Computed properties of In6As2PSb3 (C2/m)

In6As2PSb3 was built from In2AsSb (R-3m; itself made from InSb by substitution) by replacing 33.3% of the As by P in an ordered pattern.

How was it computed?
Our DFT code relaxed the cell in PBEsol, with our DFT code's soft PAW datasets, plane waves to 420 eV, Gaussian smearing of 0.1 eV. A copy was also relaxed with the hybrid HSE06 (our DFT code) and the machine-learned potential PET-MAD-S 1.6.

Computing times, on virtual CPUs of a shared AMD EPYC server
Method | k-points | One run
PBEsol (our DFT code) | 8×8×7 | 2.9 min on 2 CPUs
TM (VASP) | 8×8×7 | not given
r2SCAN (our DFT code) | 8×8×7 | 2.8 min on 2 CPUs
HSE06 (our DFT code) | 8×8×7 | 2.5 min on 16 CPUs
HISS (our DFT code) | 8×8×7 | 2.5 min on 16 CPUs
PET-MAD-S 1.6 | n/a | under 1 s on 1 CPU
One run is the wall time to compute the 12-atom cell from scratch, at fixed geometry with those k-points, plus any analysis of its bands, orbitals and charges, which differs between methods.

The formation energy's elemental references include orthorhombic P. HSE06 tends to make a metal's bands too wide and its moments too large, so a GGA is often nearer to measurement. The density of states is a broadened average over interpolated bands, and can be 20% or more from the value at the Fermi level itself.

Where are the atoms?
The crystal is monoclinic, C2/m (No. 12), with a = 6.962 Å, b = 12.046 Å, c = 7.405 Å, β = 108.2°. Its sites are P 2c (0, 0, 1/2); As 4h (0, 0.3340, 1/2); In 8j (0.265, 0.3376, 0.281), 4i (0.249, 0, 0.276); Sb 4g (0, 0.1695, 0), 2b (0, 1/2, 0).

What does the calculation predict?
Formation energy (eV/atom): PBEsol gives −0.020, HSE06 gives −0.029, PET-MAD-S 1.6 gives −0.077
Volume per atom (Å³): PBEsol gives 24.58, HSE06 gives 25.00, PET-MAD-S 1.6 gives 25.13
Bulk modulus (GPa): PET-MAD-S 1.6 gives 58
Density of states within 0.4 eV of E_F (states/eV per atom): PBEsol gives 0.47, HSE06 gives 0.40
Shear modulus (GPa): PET-MAD-S 1.6 gives 25
Debye temperature from elasticity (K): PET-MAD-S 1.6 gives 220

It has no band gap in PBEsol. It has none in HSE06 or HISS either.

What is known of its stability?
At 0 K, PBEsol finds no imaginary vibration at the zone centre.